Relaxed structures from a DFT study of S on As's site in BAs (F-43m)

They can include metastable forms and reference structures, such as a clean host or a free molecule. Learned potentials proposed many of the starting structures, and made any amorphous part.

A periodic cell (As26B27S, charge +1), relaxed in r2SCAN with forces of up to 0.18 eV/Å left:
54
Lattice="-7.1767 0 7.1767 0 7.1767 7.1767 -7.1767 7.1767 0" pbc="T T T"
B -4.78 4.778 0.001
B -2.395 0.003 2.393
B -4.782 2.393 2.394
B -7.173 4.78 2.393
B -2.389 4.786 2.411
As -3.588 3.587 3.584
As -5.993 5.985 3.582
As -8.366 8.36 3.581
B -7.174 2.395 4.779
B -2.39 2.405 4.789
B -9.566 4.786 4.783
B -4.769 4.784 4.79
B -0.008 4.788 4.79
B -7.173 7.18 4.792
B -2.388 7.167 4.79
B -4.783 9.568 4.792
As -5.995 3.588 5.98
As -8.373 5.981 5.972
As -3.586 5.984 5.982
As -10.765 8.358 5.98
As -5.978 8.375 5.98
As -8.368 10.766 5.981
B -7.175 4.794 7.178
B -2.389 4.786 7.172
B -14.323 7.204 7.205
B -9.56 7.178 7.178
B -4.783 7.179 7.18
B -11.984 9.545 7.201
B -7.173 9.57 7.181
B -2.397 9.571 7.177
As -8.369 3.589 8.352
As -10.763 5.983 8.352
As -5.979 5.986 8.368
S -13.155 8.372 8.375
As -8.367 8.373 8.368
As -3.588 8.375 8.368
As -10.768 10.761 8.384
As -5.976 10.763 8.368
As -8.364 13.165 8.385
B -11.982 7.201 9.546
B -14.329 9.549 9.548
B -4.784 4.791 9.569
B -7.174 7.179 9.571
B -9.562 9.568 9.569
As -8.367 5.986 10.762
As -10.767 8.389 10.758
As -5.978 8.374 10.757
As -13.139 10.763 10.759
As -8.372 10.767 10.759
As -10.76 13.157 10.758
B -4.781 7.177 11.955
As -10.761 10.768 13.148
As -8.366 8.391 13.157
As -13.137 13.161 13.157

A periodic cell (As26B27S, charge -1), relaxed in r2SCAN with forces of up to 0.20 eV/Å left:
54
Lattice="-7.1767 0 7.1767 0 7.1767 7.1767 -7.1767 7.1767 0" pbc="T T T"
B -2.392 4.78 2.392
As -5.998 5.997 3.543
As -8.355 8.348 3.538
As -3.593 3.581 3.579
B -2.382 2.392 4.774
B -4.784 4.787 4.777
B -7.182 7.17 4.771
B -4.787 9.567 4.79
As -5.983 3.572 5.985
As -8.375 5.978 5.963
As -3.588 5.974 5.971
As -10.778 8.368 5.983
As -5.981 8.37 5.97
As -8.377 10.765 5.971
B -0.175 7.019 7.081
B -7.177 4.783 7.169
B -9.567 7.177 7.17
B -4.79 7.168 7.173
B -7.184 9.562 7.172
B -2.392 9.556 7.166
B -9.58 11.945 7.182
B -4.796 11.965 7.17
B -11.955 9.571 7.275
As -8.365 3.564 8.343
As -10.782 5.988 8.347
As -8.402 13.13 8.34
As -5.979 5.977 8.367
As -8.376 8.375 8.367
As -3.589 8.362 8.363
S -13.043 8.465 8.41
As -10.768 10.764 8.374
As -5.989 10.765 8.364
B -11.973 7.247 9.544
B -14.286 9.542 9.532
B -7.185 7.168 9.565
B -9.569 9.573 9.573
B -4.791 9.561 9.566
B -11.959 11.959 9.574
B -7.202 11.96 9.562
B -9.569 14.33 9.562
As -10.775 8.38 10.748
As -13.148 10.754 10.745
As -8.376 5.977 10.756
As -5.984 8.369 10.766
As -8.375 10.756 10.758
As -10.776 13.155 10.76
B -9.581 7.182 11.943
B -14.349 11.947 11.947
B -7.19 9.555 11.976
B -9.573 11.957 11.955
B -11.973 14.343 11.979
As -8.391 8.344 13.145
As -10.771 10.761 13.15
As -13.185 13.146 13.151

A periodic cell (As26B27S, net moment 1 μB), relaxed in r2SCAN with forces of up to 0.27 eV/Å left:
54
Lattice="-7.1767 0 7.1767 0 7.1767 7.1767 -7.1767 7.1767 0" pbc="T T T"
B -2.388 4.782 2.394
As -3.587 3.587 3.581
As -5.991 5.999 3.557
As -8.351 8.357 3.553
B -7.176 2.382 4.794
B -2.384 2.394 4.774
B -9.568 4.784 4.782
B -4.779 4.787 4.776
B 0.001 4.773 4.774
B -11.968 7.177 4.795
B -7.172 7.178 4.778
As -5.982 3.58 5.988
As -8.369 5.982 5.972
As -3.587 5.976 5.973
As -10.769 8.371 5.987
As -5.978 8.373 5.975
As -8.375 10.765 5.974
B -0.157 7.029 7.075
B -7.172 4.79 7.172
B -9.56 7.18 7.172
B -4.783 7.174 7.172
B -7.177 9.567 7.171
B -9.582 11.945 7.18
B -11.942 9.584 7.251
As -8.358 3.574 8.349
As -8.397 13.132 8.345
As -10.77 5.993 8.354
As -5.977 5.983 8.37
As -8.369 8.375 8.37
As -3.588 8.371 8.365
S -13.028 8.486 8.43
As -10.758 10.77 8.378
As -5.981 10.764 8.366
B -14.285 9.568 9.548
B -11.953 7.241 9.555
B -7.176 7.176 9.569
B -2.392 7.166 9.557
B -9.561 9.574 9.574
B -4.784 9.566 9.564
B -11.955 11.966 9.573
B -7.184 11.963 9.556
As -8.373 5.979 10.76
As -10.758 8.381 10.763
As -5.979 8.372 10.762
As -13.146 10.768 10.762
As -8.365 10.765 10.765
As -10.766 13.163 10.766
B -9.578 7.176 11.949
B -11.957 9.57 11.962
As -8.387 8.355 13.147
As -13.172 13.145 13.15
As -10.763 10.767 13.153
B -9.568 9.562 14.345
B -11.966 11.964 14.349

A periodic cell (As26B27S, net moment 1 μB), relaxed in r2SCAN with forces of up to 0.21 eV/Å left:
54
Lattice="-7.1767 0 7.1767 0 7.1767 7.1767 -7.1767 7.1767 0" pbc="T T T"
B -2.439 4.796 2.377
As -6.044 6 3.546
As -8.41 8.367 3.543
As -3.633 3.595 3.559
B -2.433 2.409 4.761
B -4.822 4.798 4.757
B -0.05 4.793 4.76
B -7.222 7.19 4.763
B -2.441 7.179 4.761
B -4.831 9.576 4.758
As -8.414 5.992 5.949
As -6.019 3.597 5.965
As -3.632 5.987 5.955
As -10.81 8.387 5.964
As -6.027 8.384 5.952
As -8.421 10.782 5.954
B -2.446 9.575 7.15
B -4.789 2.437 7.199
B -7.217 4.798 7.153
B -2.437 4.798 7.16
B -9.608 7.192 7.152
B -4.829 7.186 7.154
B -0.065 7.17 7.218
B -7.225 9.581 7.153
B -4.833 11.966 7.154
As -8.413 3.59 8.322
As -10.818 6.002 8.325
As -6.021 5.991 8.348
S -13.223 8.369 8.319
As -8.417 8.388 8.348
As -3.634 8.378 8.347
As -10.793 10.792 8.347
As -6.033 10.774 8.346
As -8.428 13.156 8.35
B -7.194 2.362 9.513
B -4.818 4.799 9.55
B -12.05 7.222 9.512
B -7.219 7.19 9.55
B -2.442 7.177 9.549
B -9.61 9.59 9.55
B -4.831 9.579 9.546
B -7.231 11.968 9.55
As -8.416 5.992 10.737
As -10.82 8.398 10.715
As -6.025 8.386 10.747
As -13.187 10.763 10.716
As -8.415 10.775 10.743
As -10.812 13.171 10.743
B -9.615 11.972 11.94
B -4.83 7.189 11.955
B -7.221 9.581 11.956
As -8.414 8.382 13.144
As -10.815 10.773 13.122
As -13.203 13.172 13.145

A periodic cell (As63B64S, charge +1), relaxed in r2SCAN:
128
Lattice="-9.5689 0 9.5689 0 9.5689 9.5689 -9.5689 9.5689 0" pbc="T T T"
B -4.784 4.784 0.002
B -2.388 4.78 2.401
B -4.79 7.182 2.4
As -3.592 3.587 3.587
As -5.983 5.978 3.586
As -8.387 8.378 3.583
As -10.761 10.751 3.584
B -4.786 0.002 4.784
B -2.389 2.402 4.781
B -9.567 4.783 4.784
B -4.784 4.787 4.785
B -0.011 4.781 4.781
B -11.962 7.176 4.785
B -7.168 7.182 4.78
B -2.394 7.177 4.786
B -9.57 9.569 4.789
B -4.789 9.559 4.78
B -7.176 11.962 4.789
As -5.982 3.587 5.977
As -8.375 5.981 5.981
As -3.588 5.981 5.98
As -10.767 8.37 5.982
As -5.983 8.374 5.984
As -13.157 10.762 5.981
As -8.373 10.765 5.981
As -10.764 13.154 5.985
B -4.789 2.401 7.181
B -11.961 4.784 7.177
B -7.168 4.78 7.181
B -2.393 4.787 7.176
B -14.353 7.175 7.176
B -9.568 7.177 7.178
B -4.783 7.176 7.176
B -0.008 7.182 7.181
B -11.96 9.57 7.177
B -7.179 9.57 7.179
B -2.387 9.56 7.182
B -9.568 11.96 7.179
B -4.785 11.96 7.177
B -7.178 14.353 7.177
As -8.387 3.583 8.378
As -10.766 5.982 8.371
As -5.983 5.984 8.373
As -13.155 8.37 8.369
As -8.374 8.373 8.373
As -3.591 8.375 8.375
As -15.554 10.751 8.377
As -10.764 10.764 8.373
As -5.981 10.765 8.373
As -13.153 13.154 8.373
As -8.372 13.156 8.374
As -10.762 15.547 8.375
B -9.569 4.789 9.569
B -4.787 4.782 9.557
B -11.96 7.177 9.57
B -7.178 7.179 9.57
B -2.388 7.18 9.56
B -19.116 9.589 9.592
B -14.347 9.569 9.567
B -9.568 9.57 9.57
B -4.786 9.57 9.57
B -16.765 11.941 9.591
B -11.959 11.96 9.57
B -7.177 11.96 9.569
B -2.397 11.961 9.569
B -9.568 14.351 9.57
B -7.175 16.741 9.568
As -10.759 3.583 10.752
As -13.157 5.981 10.764
As -8.373 5.982 10.765
As -15.554 8.38 10.75
As -10.765 8.372 10.764
As -5.981 8.373 10.765
S -17.941 10.766 10.763
As -13.156 10.765 10.765
As -8.372 10.765 10.765
As -3.591 10.764 10.765
As -15.552 13.155 10.778
As -10.763 13.156 10.766
As -5.982 13.157 10.764
As -13.157 15.549 10.768
As -8.373 15.549 10.765
As -10.762 17.945 10.78
B -16.769 9.592 11.939
B -19.116 11.939 11.941
B -7.176 4.79 11.962
B -9.568 7.179 11.96
B -4.785 7.178 11.96
B -11.959 9.57 11.96
B -7.177 9.57 11.961
B -2.398 9.568 11.963
B -14.348 11.963 11.962
B -9.568 11.96 11.961
B -4.787 11.961 11.96
B -11.96 14.352 11.96
B -7.178 14.352 11.96
B -9.57 16.74 11.963
As -10.764 5.984 13.155
As -13.154 8.374 13.154
As -8.372 8.373 13.156
As -15.554 10.779 13.152
As -10.764 10.765 13.157
As -5.981 10.765 13.156
As -17.929 13.154 13.153
As -13.155 13.16 13.16
As -8.373 13.157 13.156
As -10.768 15.546 13.16
As -15.547 15.552 13.159
As -13.16 17.938 13.16
B -7.178 7.177 14.353
B -9.568 9.57 14.351
B -11.961 11.959 14.353
B -7.178 11.961 14.351
B -14.353 14.354 14.354
As -10.762 8.374 15.546
As -13.157 10.766 15.549
As -8.372 10.765 15.547
As -10.768 13.158 15.548
As -17.939 15.549 15.55
As -13.157 15.547 15.55
As -15.547 17.938 15.547
As -15.547 13.159 15.552
B -7.175 9.568 16.74
B -9.569 11.962 16.741
As -10.759 10.779 17.948
As -13.159 13.158 17.94
As -15.547 15.546 17.939
As -17.926 17.947 17.946

A periodic cell (As63B64S, net moment 1 μB), relaxed in r2SCAN:
128
Lattice="-9.5689 0 9.5689 0 9.5689 9.5689 -9.5689 9.5689 0" pbc="T T T"
B -2.378 4.772 2.393
B -4.795 7.189 2.393
As -3.588 3.586 3.584
As -5.982 5.981 3.583
As -8.383 8.396 3.563
As -10.74 10.753 3.565
B -4.786 -0.001 4.786
B -2.378 2.396 4.77
B -9.568 4.783 4.785
B -4.786 4.783 4.785
B 0.001 4.78 4.78
B -11.958 7.178 4.783
B -7.173 7.189 4.77
B -2.395 7.173 4.776
B -9.564 9.572 4.784
B -4.788 9.569 4.78
As -5.984 3.584 5.983
As -8.372 5.981 5.979
As -3.589 5.978 5.978
As -10.762 8.374 5.978
As -5.983 8.377 5.978
As -13.155 10.763 5.978
As -8.369 10.768 5.982
As -10.76 13.154 5.98
B -4.795 2.393 7.188
B -11.958 4.785 7.179
B -7.176 4.772 7.189
B -2.397 4.776 7.172
B -14.352 7.178 7.178
B -9.567 7.178 7.176
B -4.792 7.171 7.172
B -0.004 7.156 7.155
B -11.96 9.569 7.176
B -7.176 9.57 7.178
B -2.413 9.565 7.155
B -9.567 11.96 7.179
As -8.38 3.564 8.399
As -10.762 5.981 8.373
As -5.983 5.978 8.376
As -13.157 8.374 8.373
As -8.373 8.373 8.373
As -3.595 8.366 8.366
As -15.571 10.756 8.398
As -10.765 10.763 8.373
As -5.977 10.765 8.372
As -13.159 13.153 8.377
As -8.372 13.159 8.373
As -10.77 15.54 8.366
B -0.171 9.396 9.395
B -14.352 4.785 9.567
B -9.564 4.787 9.57
B -4.787 4.782 9.57
B -11.961 7.177 9.568
B -7.176 7.18 9.57
B -2.411 7.157 9.564
B -14.352 9.572 9.571
B -9.566 9.571 9.57
B -4.785 9.565 9.565
B -2.385 11.95 9.565
B -11.958 11.961 9.57
B -7.176 11.961 9.567
B -9.571 14.351 9.568
B -7.188 16.751 9.564
B -16.751 11.955 9.658
As -10.786 17.919 10.745
As -10.74 3.568 10.752
As -13.156 5.979 10.763
As -8.37 5.985 10.766
As -15.57 8.396 10.754
As -10.764 8.373 10.762
As -5.976 8.372 10.766
As -13.154 10.767 10.767
As -8.37 10.767 10.767
As -3.586 10.761 10.76
As -15.536 13.17 10.783
As -10.766 13.159 10.767
As -5.979 13.156 10.763
As -13.164 15.54 10.761
As -8.375 15.55 10.762
S -17.836 10.872 10.873
B -2.386 9.565 11.949
B -9.575 16.751 11.95
B -7.167 4.8 11.968
B -9.567 7.18 11.96
B -16.744 9.649 11.96
B -11.958 9.57 11.96
B -7.176 9.567 11.961
B -19.056 11.961 11.958
B -14.338 11.971 11.968
B -9.57 11.96 11.961
B -4.783 11.958 11.958
B -11.961 14.357 11.961
B -7.178 14.353 11.958
B -14.348 16.746 11.961
As -10.76 5.98 13.153
As -13.158 8.377 13.154
As -8.371 8.372 13.16
As -15.535 10.788 13.171
As -10.766 10.766 13.16
As -5.98 10.764 13.156
As -17.92 13.171 13.168
As -13.146 13.164 13.164
As -8.373 13.155 13.156
As -15.541 15.56 13.163
As -10.761 15.551 13.156
As -13.152 17.945 13.156
B -9.571 9.567 14.351
B -16.737 11.972 14.368
B -11.961 11.961 14.358
B -7.178 11.958 14.353
B -14.348 14.358 14.357
B -16.746 16.745 14.357
As -10.769 8.368 15.541
As -13.167 10.762 15.539
As -17.944 15.538 15.54
As -8.376 10.762 15.55
As -15.54 13.164 15.559
As -10.763 13.155 15.554
As -13.153 15.552 15.551
As -15.552 17.942 15.555
B -14.348 11.961 16.747
B -16.745 14.355 16.746
B -7.187 9.567 16.752
B -9.571 11.952 16.752
As -10.788 10.748 17.916
As -13.151 13.155 17.944
As -15.551 15.553 17.943
As -17.959 17.918 17.917

A periodic cell (As26B27S, charge +1), relaxed in HSE06:
54
Lattice="-7.1767 0 7.1767 0 7.1767 7.1767 -7.1767 7.1767 0" pbc="T T T"
B -4.78 4.778 0.001
B -2.395 0.003 2.393
B -4.782 2.393 2.394
B -7.173 4.78 2.393
B -2.389 4.786 2.411
As -3.588 3.587 3.584
As -5.993 5.985 3.582
As -8.366 8.36 3.581
B -7.174 2.395 4.779
B -2.39 2.405 4.789
B -9.566 4.786 4.783
B -4.769 4.784 4.79
B -0.008 4.788 4.79
B -7.173 7.18 4.792
B -2.388 7.167 4.79
B -4.783 9.568 4.792
As -5.995 3.588 5.98
As -8.373 5.981 5.972
As -3.586 5.984 5.982
As -10.765 8.358 5.98
As -5.978 8.375 5.98
As -8.368 10.766 5.981
B -7.175 4.794 7.178
B -2.389 4.786 7.172
B -14.323 7.204 7.205
B -9.56 7.178 7.178
B -4.783 7.179 7.18
B -11.984 9.545 7.201
B -7.173 9.57 7.181
B -2.397 9.571 7.177
As -8.369 3.589 8.352
As -10.763 5.983 8.352
As -5.979 5.986 8.368
S -13.155 8.372 8.375
As -8.367 8.373 8.368
As -3.588 8.375 8.368
As -10.768 10.761 8.384
As -5.976 10.763 8.368
As -8.364 13.165 8.385
B -11.982 7.201 9.546
B -14.329 9.549 9.548
B -4.784 4.791 9.569
B -7.174 7.179 9.571
B -9.562 9.568 9.569
As -8.367 5.986 10.762
As -10.767 8.389 10.758
As -5.978 8.374 10.757
As -13.139 10.763 10.759
As -8.372 10.767 10.759
As -10.76 13.157 10.758
B -4.781 7.177 11.955
As -10.761 10.768 13.148
As -8.366 8.391 13.157
As -13.137 13.161 13.157

A periodic cell (As26B27S, charge -1), relaxed in HSE06:
54
Lattice="-7.1767 0 7.1767 0 7.1767 7.1767 -7.1767 7.1767 0" pbc="T T T"
B -2.392 4.778 2.385
As -5.996 6 3.542
As -8.351 8.351 3.539
As -3.593 3.58 3.574
B -2.385 2.39 4.775
B -4.785 4.785 4.776
B -11.976 7.169 4.811
B -7.178 7.173 4.771
B -4.785 9.567 4.784
As -5.979 3.569 5.99
As -8.371 5.979 5.959
As -3.583 5.971 5.968
As -10.78 8.371 5.99
As -5.98 8.372 5.968
As -8.379 10.77 5.968
B -0.192 7.004 7.072
B -7.176 4.784 7.168
B -9.564 7.176 7.168
B -4.786 7.168 7.168
B -7.184 9.567 7.168
B -2.392 9.556 7.166
B -9.584 11.942 7.188
B -4.797 11.966 7.17
B -11.955 9.571 7.283
As -8.357 3.561 8.341
As -10.784 5.994 8.345
As -8.406 13.128 8.346
As -5.975 5.977 8.362
As -8.374 8.377 8.363
As -3.587 8.36 8.363
S -13.042 8.469 8.416
As -10.768 10.763 8.381
As -5.992 10.766 8.364
B -11.973 7.251 9.544
B -14.282 9.543 9.535
B -7.183 7.169 9.561
B -9.564 9.574 9.574
B -4.794 9.558 9.565
B -11.958 11.963 9.575
B -7.202 11.96 9.565
B -9.571 14.33 9.568
As -8.377 5.976 10.749
As -10.771 8.381 10.744
As -13.147 10.757 10.743
As -5.988 8.365 10.769
As -8.372 10.754 10.763
As -10.78 13.158 10.767
B -7.171 4.771 11.941
B -9.583 7.183 11.938
B -7.189 9.553 11.984
B -9.574 11.956 11.957
As -8.396 8.338 13.146
As -10.773 10.76 13.148
As -13.193 13.143 13.152

A periodic cell (As26B27S, net moment 1 μB), relaxed in HSE06:
54
Lattice="-7.1767 0 7.1767 0 7.1767 7.1767 -7.1767 7.1767 0" pbc="T T T"
B -2.386 2.387 -0.001
B -4.785 2.39 2.395
B -2.386 4.786 2.398
As -3.587 3.588 3.58
As -5.987 6.003 3.561
As -8.349 8.361 3.559
B -7.177 2.385 4.801
B -2.386 2.396 4.782
B -9.563 4.788 4.791
B -4.779 4.786 4.783
B -11.966 7.177 4.802
B -7.169 7.182 4.784
B -7.173 11.948 4.774
As -5.981 3.578 5.995
As -8.365 5.987 5.973
As -3.587 5.98 5.975
As -10.77 8.371 5.994
As -5.974 8.377 5.978
As -8.371 10.765 5.976
B -0.149 7.035 7.078
B -11.965 4.791 7.177
B -7.171 4.792 7.177
B -9.559 7.181 7.179
B -4.781 7.176 7.179
B -7.173 9.571 7.179
B -9.582 11.946 7.179
B -11.95 9.576 7.26
As -8.353 3.576 8.355
As -10.772 5.997 8.357
As -5.975 5.984 8.372
As -8.367 8.378 8.371
As -3.584 8.373 8.368
S -13.054 8.466 8.426
As -10.755 10.772 8.39
As -5.978 10.769 8.369
As -8.401 13.129 8.357
B -11.963 7.248 9.555
B -7.173 7.179 9.572
B -14.282 9.559 9.551
B -9.555 9.576 9.58
B -11.952 11.973 9.58
B -7.18 11.965 9.565
B -9.565 14.348 9.565
As -8.368 5.983 10.76
As -10.759 8.388 10.762
As -5.979 8.373 10.77
As -13.139 10.768 10.76
As -8.363 10.77 10.769
As -10.76 13.166 10.771
B -9.579 7.178 11.95
B -11.954 9.574 11.97
As -8.389 8.358 13.144
As -13.171 13.144 13.147
As -10.76 10.769 13.158

A periodic cell (As26B27S, charge +1), relaxed in DD-RSH-CAM:
54
Lattice="-7.1767 0 7.1767 0 7.1767 7.1767 -7.1767 7.1767 0" pbc="T T T"
B -4.78 4.778 0.001
B -2.395 0.003 2.393
B -4.782 2.393 2.394
B -7.173 4.78 2.393
B -2.389 4.786 2.411
As -3.588 3.587 3.584
As -5.993 5.985 3.582
As -8.366 8.36 3.581
B -7.174 2.395 4.779
B -2.39 2.405 4.789
B -9.566 4.786 4.783
B -4.769 4.784 4.79
B -0.008 4.788 4.79
B -7.173 7.18 4.792
B -2.388 7.167 4.79
B -4.783 9.568 4.792
As -5.995 3.588 5.98
As -8.373 5.981 5.972
As -3.586 5.984 5.982
As -10.765 8.358 5.98
As -5.978 8.375 5.98
As -8.368 10.766 5.981
B -7.175 4.794 7.178
B -2.389 4.786 7.172
B -14.323 7.204 7.205
B -9.56 7.178 7.178
B -4.783 7.179 7.18
B -11.984 9.545 7.201
B -7.173 9.57 7.181
B -2.397 9.571 7.177
As -8.369 3.589 8.352
As -10.763 5.983 8.352
As -5.979 5.986 8.368
S -13.155 8.372 8.375
As -8.367 8.373 8.368
As -3.588 8.375 8.368
As -10.768 10.761 8.384
As -5.976 10.763 8.368
As -8.364 13.165 8.385
B -11.982 7.201 9.546
B -14.329 9.549 9.548
B -4.784 4.791 9.569
B -7.174 7.179 9.571
B -9.562 9.568 9.569
As -8.367 5.986 10.762
As -10.767 8.389 10.758
As -5.978 8.374 10.757
As -13.139 10.763 10.759
As -8.372 10.767 10.759
As -10.76 13.157 10.758
B -4.781 7.177 11.955
As -10.761 10.768 13.148
As -8.366 8.391 13.157
As -13.137 13.161 13.157

A periodic cell (As26B27S, charge -1), relaxed in DD-RSH-CAM:
54
Lattice="-7.1767 0 7.1767 0 7.1767 7.1767 -7.1767 7.1767 0" pbc="T T T"
B -2.393 4.777 2.386
As -5.996 6 3.542
As -8.351 8.351 3.539
As -3.594 3.58 3.574
B -2.386 2.391 4.775
B -4.784 4.784 4.777
B -11.975 7.17 4.811
B -7.178 7.173 4.772
B -4.785 9.567 4.786
As -5.979 3.569 5.99
As -8.371 5.979 5.958
As -3.583 5.971 5.967
As -10.78 8.371 5.99
As -5.979 8.372 5.968
As -8.379 10.77 5.967
B -0.182 7.012 7.077
B -7.176 4.785 7.168
B -9.564 7.176 7.169
B -4.785 7.168 7.169
B -7.184 9.567 7.169
B -2.392 9.558 7.167
B -9.584 11.942 7.189
B -4.796 11.965 7.172
B -11.96 9.566 7.285
As -8.357 3.562 8.341
As -10.784 5.994 8.345
As -8.405 13.129 8.347
As -5.974 5.977 8.361
As -8.374 8.377 8.362
As -3.588 8.36 8.362
S -13.053 8.459 8.411
As -10.77 10.761 8.38
As -5.991 10.765 8.363
B -11.976 7.251 9.544
B -14.282 9.542 9.535
B -7.183 7.169 9.56
B -9.564 9.574 9.574
B -4.794 9.558 9.565
B -11.957 11.964 9.576
B -7.2 11.959 9.566
B -9.571 14.332 9.569
As -8.377 5.976 10.747
As -10.772 8.382 10.743
As -13.146 10.756 10.742
As -5.987 8.366 10.767
As -8.373 10.755 10.762
As -10.779 13.157 10.767
B -7.171 4.771 11.941
B -9.582 7.183 11.938
B -7.188 9.554 11.983
B -9.573 11.957 11.957
As -8.396 8.342 13.144
As -10.773 10.76 13.147
As -13.188 13.142 13.15

A periodic cell (As26B27S, net moment 1 μB), relaxed in DD-RSH-CAM:
54
Lattice="-7.1767 0 7.1767 0 7.1767 7.1767 -7.1767 7.1767 0" pbc="T T T"
B -2.387 2.388 0
B -4.785 2.39 2.395
B -2.387 4.785 2.399
As -3.587 3.587 3.58
As -5.987 6.003 3.561
As -8.349 8.361 3.559
B -7.177 2.386 4.8
B -2.386 2.397 4.782
B -9.563 4.788 4.791
B -4.779 4.786 4.784
B -11.965 7.177 4.802
B -7.169 7.182 4.785
B -7.173 11.949 4.775
As -5.98 3.578 5.995
As -8.365 5.987 5.973
As -3.586 5.98 5.975
As -10.771 8.371 5.994
As -5.973 8.377 5.978
As -8.371 10.766 5.977
B -0.142 7.042 7.084
B -11.964 4.79 7.178
B -7.171 4.792 7.178
B -9.559 7.181 7.179
B -4.781 7.176 7.18
B -7.173 9.571 7.179
B -9.581 11.946 7.181
B -11.954 9.573 7.263
As -8.353 3.577 8.354
As -10.772 5.997 8.356
As -5.974 5.984 8.371
As -8.367 8.379 8.371
As -3.584 8.373 8.368
S -13.063 8.458 8.42
As -10.758 10.77 8.389
As -5.978 10.769 8.369
As -8.399 13.131 8.358
B -14.282 9.556 9.55
B -11.966 7.248 9.554
B -7.172 7.179 9.572
B -9.555 9.576 9.58
B -11.952 11.973 9.58
B -7.18 11.965 9.566
B -9.565 14.349 9.566
As -8.367 5.983 10.759
As -10.761 8.389 10.76
As -5.978 8.373 10.77
As -13.139 10.767 10.758
As -8.364 10.769 10.768
As -10.76 13.165 10.77
B -9.579 7.178 11.95
B -11.955 9.574 11.971
As -8.388 8.361 13.144
As -13.168 13.145 13.147
As -10.76 10.769 13.157

A periodic cell (As26B27S, net moment 1 μB), relaxed in r2SCAN with forces of up to 0.15 eV/Å left:
54
Lattice="-7.1767 0 7.1767 0 7.1767 7.1767 -7.1767 7.1767 0" pbc="T T T"
B -2.389 2.39 0.012
B -4.787 2.391 2.398
B -2.411 4.798 2.395
B -9.57 7.18 2.399
B -0.18 2.55 2.597
As -3.592 3.588 3.588
As -6.002 5.997 3.567
As -8.394 8.386 3.609
B -4.788 4.785 4.785
B -0.005 4.796 4.8
B -7.187 7.182 4.79
B -2.399 7.171 4.784
B -9.587 9.567 4.802
B -4.793 9.569 4.788
As -5.99 3.57 5.987
As -8.371 5.974 5.978
As -3.592 5.979 5.978
As -10.764 8.356 5.969
As -5.986 8.373 5.979
As -8.377 10.765 5.974
B -7.181 4.774 7.187
B -14.279 7.185 7.18
B -9.569 7.17 7.177
B -4.791 7.174 7.18
B -11.969 9.483 7.175
B -7.184 9.569 7.181
B -9.571 11.96 7.179
B -4.782 11.952 7.175
S -13.072 8.281 8.249
As -8.385 3.594 8.384
As -10.765 5.973 8.36
As -5.985 5.976 8.372
As -8.374 8.367 8.367
As -3.591 8.37 8.37
As -10.784 10.742 8.373
As -5.98 10.762 8.367
As -8.356 13.175 8.379
B -11.986 7.194 9.499
B -7.183 7.173 9.576
B -9.571 9.565 9.567
B -11.972 11.948 9.573
B -7.182 11.956 9.568
As -10.787 8.385 10.743
As -10.766 13.147 10.749
As -8.378 5.977 10.765
As -5.98 8.368 10.759
As -13.175 10.774 10.784
As -8.377 10.761 10.761
B -7.18 9.565 11.959
B -9.572 11.957 11.964
B -11.959 14.343 11.957
As -13.145 13.149 13.148
As -8.366 8.38 13.163
As -10.763 10.754 13.153
